Crystal record: Zn4Hg2SeSTe4 (C2)

This crystal was built from Cd2HgSTe2 (Imm2; itself made from CdTe by substitution) by replacing 50% of the S by Se in an ordered pattern, then replacing Cd by Zn.

Structure relaxed by r2SCAN in the program VASP. Also run on that structure: the hybrid HSE06 (VASP). Relaxed separately: PBEsol (Quantum ESPRESSO).

Computing times, on virtual CPUs of a shared Intel Xeon server
Method | k-points | One run
r2SCAN (VASP) | 4×4×4 | not given
r2SCAN (GPAW) | 4×4×4 | 26 min on 8 CPUs
PBEsol (Quantum ESPRESSO) | 4×4×4 | not given
revTPSS (VASP) | 4×4×4 | not given
HSE06 (VASP) | 2×2×2 | not given
One run is the wall time to compute the 12-atom cell from scratch, at fixed geometry with those k-points, plus any analysis of its bands, orbitals and charges, which differs between methods.

Spin-orbit coupling is left out of the properties listed below, though the crystal holds Hg and Te. The formation energy's elemental references include the S8 molecule.

Monoclinic, C2 (No. 5), with a = 6.079 Å, b = 18.281 Å, c = 6.078 Å, β = 90.5°
Se 2b (0, 0.1547, 1/2)
S 2a (0, 0.6563, 0)
Zn 4c (0.252, 0.4215, 0.747), 4c (0.239, 0.5889, 0.239)
Te 2b (0, 0.5060, 1/2), 2a (0, 0.0057, 0), 2b (0, 0.8377, 1/2), 2a (0, 0.3398, 0)
Hg 4c (0.251, 0.2395, 0.245)

Hg has 1 S at 2.62, 1 Se at 2.68 and 2 Te at 2.80 to 2.81 Å.

Property | r2SCAN | HSE06 | PBEsol
Band gap (eV) | 0.64 | 1.06 | 0.19
Formation energy (eV/atom) | −0.473 | n/a | −0.341
Volume per atom (Å³) | 28.14 | n/a | 27.51
Harmonic-mean electron mass (m_e) | 0.074 | n/a | n/a
Harmonic-mean hole mass (m_e) | 0.17 | n/a | n/a

In r2SCAN the gap is direct; the valence edge is mainly Te p; the conduction edge is mainly Zn s, Hg s and Te s.

At 0 K, the machine-learned potential PET-OMat-S finds no imaginary vibration in a supercell of 48 atoms.